Crystal record: Sr2NdMn2O7 (I4/mmm)

The starting structure is Materials Project mp-1218717.

VASP relaxed the atoms and the lattice in PBE+U, with PBE PAW potentials (O, Mn_pv, Sr_sv, Nd_3), a 520 eV cutoff, Gaussian smearing of 0.05 eV, U = 3.9 eV on Mn d and 6×6×6 k-points along the computed cell's own vectors. r2SCAN was run once at that geometry, with no U, from the same starting spins. The spins are collinear and spin–orbit coupling is left out, so no moment has an orbital part. An atom's moment is the part within a sphere round it, so the atoms' moments needn't add up to the cell's. In a test, such moments on V to Ni lay typically 0.2 to 0.4 μB from measured ordered moments. In a test, a search of spin orders like the one below ended with antiparallel spins for three in four known antiferromagnets, and with parallel ones for seven in eight ferromagnets.

Computing times, on virtual CPUs of a shared Intel Xeon server
Method | k-points | Work | Runs | Total CPU time
PBE+U (VASP) | 6×6×6 | 1 cell of 12 atoms, relaxed | 7 | 2.6 h
r2SCAN (VASP) | 6×6×6 | 1 cell of 12 atoms, fixed geometry | 1 | 24 min
A total includes any relaxation, mostly from another method's geometry, and further runs for band edges, spin states, other properties or references, whose cells and meshes can differ.

A machine-learned potential finds that the relaxed structure, once disturbed, distorts and gains about 9 meV per atom or more. The 4f electrons of Nd are frozen in the core, as in Nd³⁺, so no computed moment includes theirs. By Hund's rules the free ion has 3.27 μB, from spin and orbit together, and a crystal's field can lower that. In a metal, r2SCAN tends to overstate moments. The PBE+U formation energy is against the pure elements, each relaxed by the same method but with no U on Mn. It includes the fitted corrections of Wang et al. (2021) that the Materials Project uses: −0.687 eV for each O and −1.668 eV for each Mn. In a test on known compounds, such values lay typically 0.05 eV per atom from measured enthalpies, and over 0.18 in one case of ten. It doesn't show whether the crystal is stable against other compounds.

The crystal is tetragonal (I4/mmm). Its 12-atom cell in JSON:
{"lattice_angstrom": [[0.0, -3.9005, 0.0], [-3.9005, 0.0, 0.0], [1.9503, -1.9503, -10.0672]], "species": ["O", "O", "O", "O", "O", "O", "O", "Mn", "Mn", "Sr", "Sr", "Nd"], "fractional": [[0.8065, 0.1935, 0.387], [0.1935, 0.8065, 0.613], [0.91, 0.59, 0.18], [0.41, 0.09, 0.18], [0.09, 0.41, 0.82], [0.59, 0.91, 0.82], [0.0, 0.0, 0.0], [0.9028, 0.0972, 0.1944], [0.0972, 0.9028, 0.8056], [0.3169, 0.6831, 0.3663], [0.6831, 0.3169, 0.6337], [0.5, 0.5, 0.0]]}

Spin moments in μB, without the 4f electrons of Nd, in the same order of atoms:
PBE+U: −0.04 −0.04 −0.04 −0.04 −0.04 −0.04 −0.05 3.54 3.54 0.00 0.00 0.02
r2SCAN: 0.01 0.01 0.02 0.02 0.02 0.02 0.00 3.33 3.33 0.00 0.00 0.02

Net spin moment of the 12-atom cell, without the 4f electrons of Nd: PBE+U gives 7.00 μB, r2SCAN gives 7.00 μB
Formation energy: PBE+U gives −2.812 eV/atom
Volume: PBE+U gives 12.76 Å³ per atom

In PBE+U the state given has parallel spins, and no gap or one of under 0.1 eV. Its spins started with sizes of 5 μB on Mn. The crystal was first relaxed from a start with parallel spins, and two other patterns of signs were then tried at that geometry. The first state is the one given. The nearest other had antiparallel spins that cancel, and lay 3 meV per atom of Mn above it. So small a difference leaves the true order open. The relaxation kept the symmetry of the atoms and their starting spins. Any distortions of under 0.02 Å were then averaged out.